Relaxed structures: Pt2Ge3

A uniaxial stress strained Pt2Ge3 along [001]. Positive strain is tensile. The atoms and the rest of the lattice relaxed, so that the only stress is the imposed one.

Pt2Ge3 (Pnma), relaxed in r2SCAN (VASP):
{"group": "Pnma", "cell": {"a": 16.372, "b": 3.468, "c": 6.205}, "sites": [["Ge", "4c", 0.0707, 0.75, 0.4369], ["Ge", "4c", 0.1116, 0.25, 0.9107], ["Ge", "4c", 0.2321, 0.25, 0.6588], ["Pt", "4c", 0.0069, 0.75, 0.8035], ["Pt", "4c", 0.1706, 0.25, 0.2912]]}

Pt2Ge3 (Pnma), +0.8% uniaxial strain along [001], relaxed in r2SCAN (VASP):
{"group": "Pnma", "cell": {"a": 16.349, "b": 3.452, "c": 6.255}, "sites": [["Ge", "4c", 0.0707, 0.75, 0.4385], ["Ge", "4c", 0.1119, 0.25, 0.9127], ["Ge", "4c", 0.2315, 0.25, 0.6587], ["Pt", "4c", 0.0068, 0.75, 0.8032], ["Pt", "4c", 0.1707, 0.25, 0.2917]]}

Pt2Ge3 (Pnma), +0.8% uniaxial strain along [001], relaxed in PBEsol (VASP):
{"group": "Pnma", "cell": {"a": 16.359, "b": 3.393, "c": 6.248}, "sites": [["Ge", "4c", 0.0706, 0.75, 0.442], ["Ge", "4c", 0.1131, 0.25, 0.9124], ["Ge", "4c", 0.2314, 0.25, 0.6549], ["Pt", "4c", 0.0062, 0.75, 0.8059], ["Pt", "4c", 0.1701, 0.25, 0.2909]]}

Pt2Ge3 (Pnma), +1.6% uniaxial strain along [001], relaxed in r2SCAN (VASP):
{"group": "Pnma", "cell": {"a": 16.324, "b": 3.436, "c": 6.305}, "sites": [["Ge", "4c", 0.0707, 0.75, 0.4397], ["Ge", "4c", 0.1123, 0.25, 0.9146], ["Ge", "4c", 0.2309, 0.25, 0.6585], ["Pt", "4c", 0.0069, 0.75, 0.8028], ["Pt", "4c", 0.1708, 0.25, 0.2921]]}

Pt2Ge3 (Pnma), +1.6% uniaxial strain along [001], relaxed in PBEsol (VASP):
{"group": "Pnma", "cell": {"a": 16.334, "b": 3.376, "c": 6.297}, "sites": [["Ge", "4c", 0.0706, 0.75, 0.4432], ["Ge", "4c", 0.1135, 0.25, 0.9144], ["Ge", "4c", 0.2307, 0.25, 0.6547], ["Pt", "4c", 0.0062, 0.75, 0.8056], ["Pt", "4c", 0.1702, 0.25, 0.2912]]}

Pt2Ge3 (Pnma), +2.4% uniaxial strain along [001], relaxed in r2SCAN (VASP):
{"group": "Pnma", "cell": {"a": 16.298, "b": 3.421, "c": 6.354}, "sites": [["Ge", "4c", 0.0707, 0.75, 0.441], ["Ge", "4c", 0.1126, 0.25, 0.9164], ["Ge", "4c", 0.2303, 0.25, 0.6583], ["Pt", "4c", 0.0069, 0.75, 0.8024], ["Pt", "4c", 0.1709, 0.25, 0.2925]]}

Pt2Ge3 (Pnma), +2.4% uniaxial strain along [001], relaxed in PBEsol (VASP):
{"group": "Pnma", "cell": {"a": 16.312, "b": 3.361, "c": 6.347}, "sites": [["Ge", "4c", 0.0706, 0.75, 0.4444], ["Ge", "4c", 0.1138, 0.25, 0.9165], ["Ge", "4c", 0.2301, 0.25, 0.6547], ["Pt", "4c", 0.0063, 0.75, 0.8053], ["Pt", "4c", 0.1703, 0.25, 0.2917]]}

Pt2Ge3 (Pnma), +2.4% uniaxial strain along [001], other dimensions held, relaxed in r2SCAN (VASP):
{"group": "Pnma", "cell": {"a": 16.372, "b": 3.468, "c": 6.354}, "sites": [["Ge", "4c", 0.0707, 0.75, 0.4385], ["Ge", "4c", 0.1115, 0.25, 0.9154], ["Ge", "4c", 0.2312, 0.25, 0.6589], ["Pt", "4c", 0.0069, 0.75, 0.8017], ["Pt", "4c", 0.171, 0.25, 0.2925]]}

Pt2Ge3 (Pnma), +2.4% uniaxial strain along [001], other dimensions held, relaxed in PBEsol (VASP):
{"group": "Pnma", "cell": {"a": 16.378, "b": 3.414, "c": 6.347}, "sites": [["Ge", "4c", 0.0707, 0.75, 0.442], ["Ge", "4c", 0.1126, 0.25, 0.9154], ["Ge", "4c", 0.2311, 0.25, 0.6554], ["Pt", "4c", 0.0063, 0.75, 0.8046], ["Pt", "4c", 0.1704, 0.25, 0.2918]]}
